Relaxed structures: SrCaAg3

In SrCaAg3, one Ca atom in 6 was replaced by Na, Cd or Hf. All runs used one cell of 30 atoms, in which the atoms and the lattice relaxed.

SrCaAg3 (started in Cmcm), relaxed in PBEsol:
{"group": "C2/c", "cell": {"a": 3.981, "b": 27.768, "c": 4.652, "beta": 90.02}, "sites": [["Ag", "4e", 0, 0.322, 0.25], ["Ag", "4e", 0, 0.3768, 0.75], ["Ag", "4e", 0, 0.4748, 0.75], ["Ca", "4e", 0, 0.207, 0.25], ["Sr", "4e", 0, 0.0744, 0.75]]}

Na substituting for Ca in SrCaAg3 (Cmcm), 1 in 6, relaxed in r2SCAN:
30
Lattice="-4.0593 0 4.692 8.1158 0 4.6897 -2.0283 13.969 -4.6908" pbc="T T T"
Sr -2.029 11.866 -3.518
Ca -2.013 8.217 -1.242
Ag 0.08 10.5 -1.185
Ag 0.048 13.248 -1.173
Ag -4.058 13.277 -1.172
Ag -1.995 3.447 1.144
Sr -2.016 11.893 1.131
Ag 2 0.701 1.181
Ag 1.995 3.447 1.201
Ca 0 5.823 1.173
Ca 4.032 5.786 1.191
Ag -3.994 8.999 1.154
Ag 0 9.026 1.173
Ag 3.994 8.999 1.192
Sr 2.015 11.893 1.215
Sr -0.008 2.082 3.541
Sr 4.058 2.084 3.518
Ag -2.03 4.902 3.519
Ag 1.995 5.003 3.533
Ag 6.12 5.003 3.503
Na -2.03 8.117 3.519
Ag -0.08 10.5 3.531
Ag 4.058 10.535 3.518
Ag -0.048 13.248 3.519
Ca 2.013 8.217 3.588
Ca 4.083 5.786 5.845
Ag 2.028 0.701 5.864
Ag 6.115 0.701 5.854
Ag 2.028 3.454 5.864
Sr 4.064 2.082 8.186

Na substituting for Ca in SrCaAg3 (Cmcm), 1 in 6, relaxed in PBEsol:
30
Lattice="-3.9654 0 4.6644 7.9254 0 4.6597 -1.98 13.8379 -4.662" pbc="T T T"
Sr -1.98 11.747 -3.496
Ca -1.962 8.135 -1.229
Ag 0.096 10.402 -1.178
Ag 0.051 13.127 -1.167
Ag -3.963 13.154 -1.164
Ag -1.949 3.415 1.14
Ag -3.896 8.918 1.148
Sr -1.968 11.782 1.119
Ag 1.951 0.692 1.173
Ag 1.948 3.415 1.192
Ca 3.94 5.742 1.177
Ca 0 5.775 1.166
Ag 0 8.945 1.166
Ag 3.895 8.918 1.184
Sr 1.967 11.782 1.212
Sr -0.007 2.062 3.52
Sr 3.962 2.069 3.496
Ag -1.983 4.854 3.498
Ag 1.955 4.953 3.509
Ag 5.969 4.953 3.482
Na -1.983 8.02 3.498
Ag -0.097 10.402 3.509
Ag 3.962 10.435 3.496
Ag -0.052 13.127 3.499
Ca 1.961 8.135 3.56
Ag 1.98 0.693 5.828
Ag 5.973 0.692 5.818
Ag 1.98 3.422 5.828
Ca 3.984 5.742 5.814
Sr 3.966 2.062 8.136

Cd substituting for Ca in SrCaAg3 (Cmcm), 1 in 6, relaxed in r2SCAN:
30
Lattice="-3.9026 0 4.708 7.7934 0 4.6971 -1.9454 14.006 -4.7026" pbc="T T T"
Sr -1.946 11.774 -3.526
Ca -1.776 8.278 -1.461
Ag 0.45 10.489 -1.202
Ag -3.898 13.293 -1.172
Ag 0.303 13.268 -1.203
Ag 3.598 13.268 -1.153
Sr -1.894 11.985 0.936
Ag -1.642 3.477 1.145
Ag 1.629 0.69 1.206
Ag 1.64 3.477 1.207
Ca -0.001 6.078 1.176
Ag -3.346 8.937 1.158
Ag 3.344 8.937 1.195
Ag -0.001 9.104 1.176
Ca 3.766 5.804 1.277
Sr 1.892 11.985 1.416
Sr 3.896 2.183 3.525
Ag -1.952 4.995 3.53
Ag 6.035 5.046 3.481
Cd -1.952 7.899 3.53
Ag 3.896 10.459 3.525
Ag 1.757 5.046 3.568
Ag -0.452 10.489 3.554
Sr -0.063 2.079 3.726
Ca 1.774 8.278 3.813
Ag 6.162 0.69 5.844
Ca 4.026 5.804 5.772
Ag 1.944 0.703 5.879
Ag 1.944 3.495 5.879
Sr 3.952 2.079 8.031

Cd substituting for Ca in SrCaAg3 (Cmcm), 1 in 6, relaxed in PBEsol:
30
Lattice="-3.7922 0 4.6698 7.5876 0 4.6712 -1.8977 13.8819 -4.6705" pbc="T T T"
Sr -1.897 11.644 -3.503
Ca -1.695 8.193 -1.493
Ag 0.447 10.407 -1.211
Ag -3.794 13.168 -1.168
Ag 0.358 13.169 -1.202
Ag 3.435 13.169 -1.132
Sr -1.832 11.885 0.9
Ag -1.521 3.447 1.136
Ag -3.155 8.848 1.127
Ag 1.521 0.675 1.202
Ag 1.521 3.447 1.199
Ca 0 6.082 1.168
Ag 3.156 8.848 1.208
Ag 0 9.05 1.168
Ca 3.644 5.739 1.329
Sr 1.832 11.885 1.435
Sr 3.794 2.2 3.503
Ag -1.896 4.953 3.502
Ag 5.974 4.993 3.452
Cd -1.896 7.826 3.502
Ag 3.794 10.346 3.503
Ag -0.447 10.407 3.546
Ag 1.614 4.993 3.554
Sr -0.074 2.045 3.741
Ca 1.696 8.193 3.828
Ca 3.944 5.739 5.677
Ag 1.898 0.695 5.838
Ag 6.067 0.675 5.804
Ag 1.898 3.465 5.838
Sr 3.87 2.045 7.935

Hf substituting for Ca in SrCaAg3 (Cmcm), 1 in 6, relaxed in r2SCAN:
30
Lattice="-3.9441 0 4.6731 7.8936 0 4.6773 -1.9747 14.0303 -4.6752" pbc="T T T"
Sr -1.974 11.907 -3.507
Ca -1.791 8.263 -1.361
Ag 0.385 10.537 -1.191
Ag -3.946 13.281 -1.17
Ag 0.312 13.306 -1.192
Ag 3.633 13.306 -1.144
Sr -1.903 11.936 0.954
Ag 1.861 3.481 1.126
Ag 1.961 0.709 1.167
Ag -1.86 3.481 1.212
Ca 3.849 5.827 1.236
Ca 0 5.968 1.169
Ag -3.491 8.914 1.161
Ag 3.492 8.914 1.176
Ag 0 8.983 1.169
Sr 1.904 11.936 1.383
Sr 0.005 2.044 3.538
Sr 3.947 2.22 3.507
Ag 1.851 5.013 3.527
Ag 6.044 5.013 3.488
Ag -1.972 5.228 3.505
Hf -1.972 8.163 3.505
Ag -0.384 10.537 3.528
Ag 3.947 10.477 3.507
Ca 1.792 8.263 3.698
Ag 1.975 0.697 5.844
Ag 5.934 0.709 5.848
Ag 1.975 3.469 5.844
Ca 4.045 5.827 5.779
Sr 3.946 2.044 8.15

Hf substituting for Ca in SrCaAg3 (Cmcm), 1 in 6, relaxed in PBEsol:
30
Lattice="-3.8033 0 4.6479 7.6376 0 4.674 -1.9172 13.9003 -4.6609" pbc="T T T"
Sr -1.915 11.687 -3.497
Ca -1.707 8.178 -1.438
Ag 0.404 10.451 -1.206
Ag -3.816 13.17 -1.173
Ag 0.375 13.209 -1.202
Ag 3.434 13.209 -1.118
Sr -1.834 11.863 0.908
Ag -3.255 8.821 1.12
Ag 1.565 0.675 1.19
Ag -1.569 3.44 1.161
Ag 1.574 3.44 1.167
Ca 0.003 6.024 1.164
Ag 3.26 8.821 1.208
Ag 0.003 8.959 1.164
Ca 3.668 5.739 1.322
Sr 1.839 11.863 1.42
Sr 3.821 2.229 3.501
Ag 1.644 4.973 3.542
Ag 5.999 4.973 3.461
Ag -1.899 5.129 3.488
Hf -1.899 8.05 3.488
Ag 3.821 10.372 3.501
Ag -0.398 10.451 3.534
Sr -0.047 2.025 3.705
Ca 1.712 8.178 3.766
Ca 3.974 5.739 5.681
Ag 1.92 0.683 5.825
Ag 6.078 0.675 5.813
Ag 1.92 3.45 5.825
Sr 3.887 2.025 7.946
